Sc2Mn2Ga2C (C2/m)

The starting structure is a calculated one from the Alexandria database (agm004555140).

VASP relaxed the cell in r2SCAN, with PBE PAW potentials (C, Sc_sv, Mn_pv, Ga_d), a 520 eV cutoff, Gaussian smearing of 0.1 eV. That geometry also served for SOGGA (VASP). A copy was also relaxed with PBEsol (VASP) and the machine-learned potential MACE-MPA-0.

Computing times, on virtual CPUs of a shared Intel Xeon server
Method | k-points | One run
r2SCAN (VASP) | 13×13×13 | not given
r2SCAN (GPAW) | 13×13×13 | 41 min on 8 CPUs
PBEsol (VASP) | 13×13×13 | not given
SOGGA (VASP) | 13×13×13 | not given
MACE-MPA-0 | n/a | under 1 s on 1 CPU
One run is the wall time to compute the 7-atom cell from scratch, at fixed geometry with those k-points, plus any analysis of its bands, orbitals and charges, which differs between methods.

The properties listed below are for a state with no moment on Mn. The formation energy's elemental references include diamond-cubic C and antiferromagnetic fcc Mn. SOGGA is a GGA for solids, which keeps the gradient expansion to second order. The density of states is a broadened average over interpolated bands, and can be 20% or more from the value at the Fermi level itself. The k-mesh alone can make changes of about 3% in the density of states, so its trend here is hardly resolved.

Monoclinic, C2/m (No. 12), with a = 10.405 Å, b = 3.312 Å, c = 7.006 Å, β = 123.3°
C 2a (0, 0, 0)
Sc 4i (0.5659, 0, 0.271)
Mn 4i (0.1941, 0, 0.057)
Ga 4i (0.1384, 0, 0.659)

Method | Formation energy (eV/atom) | Volume per atom (Å³) | Bulk modulus (GPa) | Density of states at E_F (states/eV per atom)
r2SCAN | −0.412 | 14.42 | n/a | 0.49
PBEsol | −0.509 | 14.13 | n/a | 0.60
MACE-MPA-0 | −0.487 | 14.71 | 96 | n/a
SOGGA | n/a | n/a | n/a | 0.61

It has no band gap in r2SCAN, and the states at the Fermi level are mainly Mn d.

At 0 K, MACE-MPA-0 finds no imaginary vibration in a supercell of 28 atoms.